Crystal record: La4BiAsSe2 (P2/m)

The starting structure is a calculated one from the Alexandria database (agm004859072).

Method
We optimised the atoms and lattice with plane-wave r2SCAN in our DFT code, keeping the symmetry. For comparison we relaxed it with PBEsol (our DFT code), the machine-learned potential MACE-MPA-0 and the hybrid HSE06 (our DFT code).

Computing times, on virtual CPUs of a shared AMD EPYC server
Method | k-points | One run
r2SCAN (our DFT code) | 5×8×5 | 1.9 min on 1 CPU
r2SCAN (VASP) | 5×8×5 | not given
PBEsol (our DFT code) | 5×8×5 | 72 s on 1 CPU
LAK (VASP) | 5×8×5 | not given
HSE06 (our DFT code) | 5×8×5 | 47 s on 8 CPUs
HISS (our DFT code) | 5×8×5 | 54 s on 8 CPUs
MACE-MPA-0 | n/a | under 1 s on 1 CPU
One run is the wall time to compute the 8-atom cell from scratch, at fixed geometry with those k-points, plus any analysis of its bands, orbitals and charges, which differs between methods.

HSE06 tends to make a metal's bands too wide and its moments too large, so a GGA is often nearer to measurement. The density of states is a broadened average over interpolated bands, and can be 20% or more from the value at the Fermi level itself. The k-mesh alone can make changes of about 3% in the density of states, so its trend here is hardly resolved.

Structure
The crystal is monoclinic (P2/m). Its primitive cell in POSCAR format:
La4BiAsSe2
1.0
7.6413 0 0.0029
0 4.4382 0
-2.5917 0 7.2916
As Se La Bi
1 2 4 1
Direct
0 0.5 0.5
0.5 0.5 0
0.5 0 0.5
0.2481 0 0.7375
0.7519 0 0.2625
0.2575 0.5 0.2654
0.7425 0.5 0.7346
0 0 0

Properties
Method | Formation energy (eV/atom) | Bulk modulus (GPa) | Density of states within 0.4 eV of E_F (states/eV per atom) | Shear modulus (GPa)
r2SCAN | −1.915 | n/a | 0.44 | n/a
PBEsol | −1.656 | 68 | 0.44 | 36
MACE-MPA-0 | −1.662 | 59 | n/a | 33
HSE06 | −1.883 | 66 | 0.35 | 38

LDA in the program GPAW has no result, as it didn't converge within the allowed steps.

Stability
At 0 K, PBEsol finds no imaginary vibration at the zone centre.